Relaxed structures: Mg2In9Bi

In Mg2In9Bi, one Mg atom in 4 was replaced by Ca or Cd. All runs used one cell of 24 atoms, in which the atoms and the lattice relaxed.

Mg2In9Bi (P4/mmm), relaxed in r2SCAN (VASP) (doubtful: the k-mesh, or the interpolation on it, may be too coarse):
{"group": "P4/mmm", "cell": {"a": 4.74, "c": 13.73}, "sites": [["Bi", "1a", 0, 0, 0], ["In", "1c", 0.5, 0.5, 0], ["In", "2e", 0, 0.5, 0.5], ["In", "2h", 0.5, 0.5, 0.3384], ["In", "4i", 0, 0.5, 0.1778], ["Mg", "2g", 0, 0, 0.341]]}

Mg2In9Bi (P4/mmm), relaxed in PBEsol (VASP) (doubtful: the k-mesh, or the interpolation on it, may be too coarse):
{"group": "P4/mmm", "cell": {"a": 4.723, "c": 13.534}, "sites": [["Bi", "1a", 0, 0, 0], ["In", "1c", 0.5, 0.5, 0], ["In", "2e", 0, 0.5, 0.5], ["In", "2h", 0.5, 0.5, 0.3378], ["In", "4i", 0, 0.5, 0.1755], ["Mg", "2g", 0, 0, 0.3395]]}

Ca substituting for Mg in Mg2In9Bi (P4/mmm), 1 in 4, relaxed in r2SCAN (VASP) (doubtful: the k-mesh, or the interpolation on it, may be too coarse):
{"group": "I4mm", "cell": {"a": 6.764, "c": 27.39}, "sites": [["Bi", "2a", 0, 0, 0.0182], ["Bi", "2a", 0, 0, 0.4948], ["Ca", "2a", 0, 0, 0.1658], ["In", "4b", 0, 0.5, 0.1678], ["In", "4b", 0, 0.5, 0.3311], ["In", "4b", 0, 0.5, 0.496], ["In", "8c", 0.2323, 0.2323, 0.5874], ["In", "8c", 0.2428, 0.2428, 0.9108], ["In", "8c", 0.249, 0.249, 0.7514], ["Mg", "2a", 0, 0, 0.3308], ["Mg", "2a", 0, 0, 0.6741], ["Mg", "2a", 0, 0, 0.8281]]}

Ca substituting for Mg in Mg2In9Bi (P4/mmm), 1 in 4, relaxed in PBEsol (VASP) (doubtful: the k-mesh, or the interpolation on it, may be too coarse):
{"group": "I4mm", "cell": {"a": 6.729, "c": 26.907}, "sites": [["Bi", "2a", 0, 0, 0.0085], ["Bi", "2a", 0, 0, 0.4954], ["Ca", "2a", 0, 0, 0.1668], ["In", "4b", 0, 0.5, 0.1679], ["In", "4b", 0, 0.5, 0.3317], ["In", "4b", 0, 0.5, 0.4989], ["In", "8c", 0.2377, 0.2377, 0.5861], ["In", "8c", 0.2451, 0.2451, 0.9124], ["In", "8c", 0.2471, 0.2471, 0.7515], ["Mg", "2a", 0, 0, 0.3307], ["Mg", "2a", 0, 0, 0.6716], ["Mg", "2a", 0, 0, 0.8302]]}

Cd substituting for Mg in Mg2In9Bi (P4/mmm), 1 in 4, relaxed in r2SCAN (VASP) (doubtful: the k-mesh, or the interpolation on it, may be too coarse):
{"group": "I4mm", "cell": {"a": 6.728, "c": 27.456}, "sites": [["Bi", "2a", 0, 0, 0.0027], ["Bi", "2a", 0, 0, 0.4981], ["Cd", "2a", 0, 0, 0.1688], ["In", "4b", 0, 0.5, 0.1694], ["In", "4b", 0, 0.5, 0.331], ["In", "4b", 0, 0.5, 0.4991], ["In", "8c", 0.2474, 0.2474, 0.5881], ["In", "8c", 0.2482, 0.2482, 0.9113], ["In", "8c", 0.2492, 0.2492, 0.2505], ["Mg", "2a", 0, 0, 0.3307], ["Mg", "2a", 0, 0, 0.6714], ["Mg", "2a", 0, 0, 0.8299]]}

Cd substituting for Mg in Mg2In9Bi (P4/mmm), 1 in 4, relaxed in PBEsol (VASP) (doubtful: the k-mesh, or the interpolation on it, may be too coarse):
{"group": "I4mm", "cell": {"a": 6.694, "c": 27.075}, "sites": [["Bi", "2a", 0, 0, 0.0005], ["Bi", "2a", 0, 0, 0.4991], ["Cd", "2a", 0, 0, 0.1693], ["In", "4b", 0, 0.5, 0.169], ["In", "4b", 0, 0.5, 0.3311], ["In", "4b", 0, 0.5, 0.4999], ["In", "8c", 0.2495, 0.2495, 0.9123], ["In", "8c", 0.2495, 0.2495, 0.5874], ["In", "8c", 0.2496, 0.2496, 0.2502], ["Mg", "2a", 0, 0, 0.3308], ["Mg", "2a", 0, 0, 0.67], ["Mg", "2a", 0, 0, 0.8307]]}
